Relaxed structures: PbMgSSe

In PbMgSSe, every Mg atom was replaced by Zn, Sn or Hg. Each began in the structure of PbMgSSe, and the atoms and the lattice relaxed within its symmetry.

PbMgSSe (R3m), unstable to distortion according to a learned potential, relaxed in rev-vdW-DF2 (VASP):
{"group": "R3m", "cell": {"a": 4.112, "c": 24.354}, "sites": [["Mg", "3a", 0, 0, 0.0027], ["Pb", "3a", 0, 0, 0.494], ["S", "3a", 0, 0, 0.3612], ["Se", "3a", 0, 0, 0.8921]]}

PbZnSSe (R3m), unstable to distortion according to a learned potential, relaxed in rev-vdW-DF2 (VASP):
{"group": "R3m", "cell": {"a": 3.951, "c": 24.68}, "sites": [["Pb", "3a", 0, 0, 0.5051], ["S", "3a", 0, 0, 0.6425], ["Se", "3a", 0, 0, 0.1049], ["Zn", "3a", 0, 0, 0.9976]]}

PbSnSSe (R3m), unstable to distortion according to a learned potential, relaxed in rev-vdW-DF2 (VASP):
{"group": "R3m", "cell": {"a": 3.946, "c": 30.474}, "sites": [["Pb", "3a", 0, 0, 0.5063], ["S", "3a", 0, 0, 0.6226], ["Se", "3a", 0, 0, 0.119], ["Sn", "3a", 0, 0, 0.0021]]}

PbHgSSe (R3m), unstable to distortion according to a learned potential, relaxed in rev-vdW-DF2 (VASP):
{"group": "R3m", "cell": {"a": 4.265, "c": 24.517}, "sites": [["Hg", "3a", 0, 0, 0.0031], ["Pb", "3a", 0, 0, 0.4942], ["S", "3a", 0, 0, 0.3646], ["Se", "3a", 0, 0, 0.8881]]}
